Crystal record: KTlAl2F8 (Cmmm)

This crystal was built from KAlF4 (P4/mbm) by replacing 50% of the K by Rb in an ordered pattern, then replacing Rb by Tl.

How was it computed?
PBEsol: plane-wave DFT (VASP), gave the structure
HSE06@PBE: hybrid DFT (GPAW), at the PBEsol geometry
PET-MAD-S 1.6+D3(BJ): machine-learned potential, relaxed for itself

Computing times, on virtual CPUs of a shared server
Method | k-points | One run
PBEsol (VASP) | 5×5×4 | not given
HSE06@PBE (GPAW) | 3×3×2 | 2.2 min on 2 CPUs
PET-MAD-S 1.6+D3(BJ) | n/a | under 1 s on 1 CPU
One run is the wall time to compute the 12-atom cell from scratch, at fixed geometry with those k-points, plus any analysis of its bands, orbitals and charges, which differs between methods.

The HSE06@PBE k-mesh misses a band edge, which was reached by a step of 0.32 eV along the PBEsol bands. Spin-orbit coupling is left out of the properties listed below, though the crystal holds Tl.

Where are the atoms?
The crystal is orthorhombic (Cmmm). Its primitive cell in extended XYZ format, in Å:
12
Lattice="5.076 -0.0001 0 -0.0001 5.076 0 0 0 6.2571" pbc="T T T"
F 3.554 1.015 0
F 4.063 3.551 0
F 1.013 1.525 0
F 1.522 4.06 0
F 0 0 1.781
F 2.538 2.538 4.476
F 0 0 4.476
F 2.538 2.538 1.781
Al 2.538 2.538 0
Al 0 0 0
Tl 2.538 0 3.129
K 0 2.538 3.129

What does the calculation predict?
Property | Method and value
Band gap (eV) | PBEsol gives 4.98, HSE06@PBE gives 6.34
Formation energy (eV/atom) | PBEsol gives −3.183, PET-MAD-S 1.6+D3(BJ) gives −3.487
Volume per atom (Å³) | PBEsol gives 13.43, PET-MAD-S 1.6+D3(BJ) gives 13.15
Harmonic-mean electron mass (m_e) | PBEsol gives 0.740

In PBEsol the gap is indirect; the valence edge is mainly F p and Tl s; the conduction edge is mainly Tl p.

What is known of its stability?
At 0 K, PET-MAD-S 1.6+D3(BJ) finds it unstable, with imaginary vibration at the zone centre (down to 28i cm⁻¹).